Relaxed structures: Fe2Si

In Fe2Si, one Fe atom in 16 (next to 12 Fe and 2 Si) was replaced by Mn, Co or Os. All runs used one cell of 24 atoms, in which the atoms and the lattice relaxed.

Fe2Si (P4/mmm), spin-polarized, relaxed in r2SCAN (doubtful):
{"group": "P4/mmm", "cell": {"a": 2.796, "c": 8.229}, "sites": [["Fe", "1b", 0, 0, 0.5], ["Fe", "1c", 0.5, 0.5, 0], ["Fe", "2h", 0.5, 0.5, 0.3264], ["Si", "2g", 0, 0, 0.1653]]}

Mn substituting for Fe (next to 12 Fe and 2 Si) in Fe2Si (P4/mmm), 1 in 16, spin-polarized, relaxed in PBEsol:
{"group": "I4/mmm", "cell": {"a": 5.535, "c": 16.334}, "sites": [["Fe", "2a", 0, 0, 0], ["Fe", "4c", 0, 0.5, 0], ["Fe", "8f", 0.25, 0.25, 0.25], ["Fe", "16m", 0.2494, 0.2494, 0.4139], ["Mn", "2b", 0, 0, 0.5], ["Si", "4e", 0, 0, 0.1668], ["Si", "4e", 0, 0, 0.3341], ["Si", "8g", 0, 0.5, 0.1661]]}

Mn substituting for Fe (next to 12 Fe and 2 Si) in Fe2Si (P4/mmm), 1 in 16, spin-polarized, relaxed in r2SCAN (doubtful):
{"group": "I4/mmm", "cell": {"a": 5.599, "c": 16.49}, "sites": [["Fe", "2a", 0, 0, 0], ["Fe", "4c", 0, 0.5, 0], ["Fe", "8f", 0.25, 0.25, 0.25], ["Fe", "16m", 0.2478, 0.2478, 0.0875], ["Mn", "2b", 0, 0, 0.5], ["Si", "4e", 0, 0, 0.1681], ["Si", "4e", 0, 0, 0.3337], ["Si", "8g", 0, 0.5, 0.1676]]}

Co substituting for Fe (next to 12 Fe and 2 Si) in Fe2Si (P4/mmm), 1 in 16, spin-polarized, relaxed in PBEsol:
{"group": "I4/mmm", "cell": {"a": 5.521, "c": 16.41}, "sites": [["Co", "2b", 0, 0, 0.5], ["Fe", "2a", 0, 0, 0], ["Fe", "4c", 0, 0.5, 0], ["Fe", "8f", 0.25, 0.25, 0.25], ["Fe", "16m", 0.2499, 0.2499, 0.4135], ["Si", "4e", 0, 0, 0.1664], ["Si", "4e", 0, 0, 0.3337], ["Si", "8g", 0, 0.5, 0.1663]]}

Co substituting for Fe (next to 12 Fe and 2 Si) in Fe2Si (P4/mmm), 1 in 16, spin-polarized, relaxed in r2SCAN (doubtful):
{"group": "I4/mmm", "cell": {"a": 5.588, "c": 16.437}, "sites": [["Co", "2b", 0, 0, 0.5], ["Fe", "2a", 0, 0, 0], ["Fe", "4c", 0, 0.5, 0], ["Fe", "8f", 0.25, 0.25, 0.25], ["Fe", "16m", 0.2486, 0.2486, 0.4137], ["Si", "4e", 0, 0, 0.1673], ["Si", "4e", 0, 0, 0.3319], ["Si", "8g", 0, 0.5, 0.1671]]}

Os substituting for Fe (next to 12 Fe and 2 Si) in Fe2Si (P4/mmm), 1 in 16, spin-polarized, relaxed in PBEsol:
{"group": "I4/mmm", "cell": {"a": 5.392, "c": 17.252}, "sites": [["Fe", "2a", 0, 0, 0], ["Fe", "4c", 0, 0.5, 0], ["Fe", "8f", 0.25, 0.25, 0.25], ["Fe", "16m", 0.2486, 0.2486, 0.0928], ["Os", "2b", 0, 0, 0.5], ["Si", "4e", 0, 0, 0.1709], ["Si", "4e", 0, 0, 0.331], ["Si", "8g", 0, 0.5, 0.1693]]}

Os substituting for Fe (next to 12 Fe and 2 Si) in Fe2Si (P4/mmm), 1 in 16, spin-polarized, relaxed in r2SCAN (doubtful):
{"group": "I4/mmm", "cell": {"a": 5.626, "c": 16.536}, "sites": [["Fe", "2a", 0, 0, 0], ["Fe", "4c", 0, 0.5, 0], ["Fe", "8f", 0.25, 0.25, 0.25], ["Fe", "16m", 0.2475, 0.2475, 0.0879], ["Os", "2b", 0, 0, 0.5], ["Si", "4e", 0, 0, 0.1689], ["Si", "4e", 0, 0, 0.3328], ["Si", "8g", 0, 0.5, 0.168]]}
